Relaxed structures: Hf3S4Se2

The S and Se atoms of Hf3S4Se2 were arranged in different patterns on the sites that they share. All patterns used one cell of 9 atoms with 6 of these sites, and the atoms and the lattice relaxed.

Hf3S4Se2 (P-3m1), P-3m1 order with 17% unlike pairs, relaxed in PBE+D3(BJ) (VASP):
{"group": "P-3m1", "cell": {"a": 3.637, "c": 17.596}, "sites": [["Hf", "1a", 0, 0, 0], ["Hf", "2c", 0, 0, 0.3372], ["S", "2d", "1/3", "2/3", 0.4188], ["S", "2d", "1/3", "2/3", 0.7445], ["Se", "2d", "1/3", "2/3", 0.0918]]}
